Relaxed structures: Fe5B2Si

In Fe5B2Si, every Si atom was replaced by Ga or Pb. Each began in the structure of Fe5B2Si, and the atoms and the lattice relaxed within its symmetry.

Fe5B2Ga (I4/mcm), held on the lattice of Fe5B2Si, spin-polarized, relaxed in PBEsol (GPAW):
{"group": "I4/mcm", "cell": {"a": 5.465, "c": 10.169}, "sites": [["B", "8h", 0.1258, 0.3742, 0], ["Fe", "4c", 0, 0, 0], ["Fe", "16l", 0.1611, 0.3389, 0.3666], ["Ga", "4a", 0, 0, 0.25]]}
